Relaxed structures: NbSiC2

The amount of Ta in NbSiC2 was varied, by putting it in place of one Nb atom (site 1 of 5) in cells of 40 and 20 atoms. In each cell the atoms and the lattice relaxed.

Ta substituting for Nb (site 1 of 5) in NbSiC2 (Pm), 10% Ta, relaxed in r2SCAN (VASP):
40
Lattice="-6.4209 0 0 -3.2105 5.9286 0.0349 3.2105 0.5082 -12.6064" pbc="T T T"
Si -4.815 5.587 -12.567
Si -1.605 5.587 -12.567
Ta -3.21 2.613 -12.142
Nb 0 2.621 -12.13
C -4.811 3.83 -11.965
C -1.61 3.83 -11.965
C -3.21 6.345 -11.924
C -6.421 6.35 -11.926
Si -6.421 6.32 -10.09
Si -3.21 6.322 -10.091
C -3.21 2.308 -9.937
C 0 2.307 -9.924
Nb -4.817 3.559 -9.714
Nb -1.604 3.559 -9.714
C -4.816 5.774 -9.255
C -1.605 5.774 -9.255
Nb -3.21 1.925 -7.871
Nb 0 1.93 -7.863
Si -4.816 5.218 -7.439
Si -1.605 5.218 -7.439
C -4.813 3.287 -7.319
C -1.608 3.287 -7.319
C -6.421 5.933 -6.765
C -3.21 5.934 -6.767
Nb -4.817 3.001 -5.236
Nb -1.604 3.001 -5.236
Si -6.421 6.059 -4.935
Si -3.21 6.057 -4.937
C -6.421 4.104 -4.474
C -3.21 4.104 -4.48
C -4.817 0.953 -4.356
C -1.604 0.953 -4.356
Si -4.815 1.083 -2.463
Si -1.606 1.083 -2.463
Nb -6.421 3.96 -2.44
Nb -3.21 3.96 -2.444
C -6.421 1.93 -1.818
C -3.21 1.938 -1.842
C -8.024 5.161 -1.83
C -4.818 5.161 -1.83

Ta substituting for Nb (site 1 of 5) in NbSiC2 (Pm), 20% Ta, relaxed in r2SCAN (VASP):
20
Lattice="-3.2075 0 0 0 -5.9356 -0.0347 0 -0.5092 12.5961" pbc="T T T"
Si -1.604 -0.857 0.004
Ta 0 -3.839 0.422
C -1.604 -2.615 0.603
C 0 -0.091 0.643
Si 0 -0.119 2.48
C 0 -4.142 2.636
Nb -1.604 -2.888 2.859
C -1.604 -0.674 3.307
Nb 0 -4.509 4.708
Si -1.604 -1.215 5.126
C -1.604 -3.145 5.244
C 0 -0.499 5.802
Nb -1.604 -3.437 7.323
Si 0 -0.373 7.632
C 0 -2.33 8.092
C -1.604 -5.484 8.213
Si -1.604 -5.358 10.106
Nb 0 -2.475 10.12
C 0 -4.51 10.75
C -1.604 -1.274 10.732

Ta substituting for Nb (site 1 of 5) in NbSiC2 (Pm), 20% Ta, relaxed in PBEsol (VASP):
20
Lattice="-3.1841 0 0 0 -5.9036 0.0079 0 -0.5966 12.5641" pbc="T T T"
Ta 0 -3.78 0.465
C 0 -0.055 0.627
C -1.592 -2.553 0.668
Si 0 -0.151 2.461
C 0 -4.109 2.634
Nb -1.592 -2.84 2.905
C -1.592 -0.596 3.366
Nb 0 -4.602 4.675
C -1.592 -3.201 5.206
Si -1.592 -1.275 5.156
C 0 -0.561 5.812
Nb -1.592 -3.52 7.289
Si 0 -0.448 7.637
C 0 -2.425 8.047
C -1.592 -5.518 8.248
Si -1.592 -5.394 10.13
Nb 0 -2.561 10.08
C -1.592 -1.358 10.681
C 0 -4.554 10.783
Si -1.592 -1.426 12.55
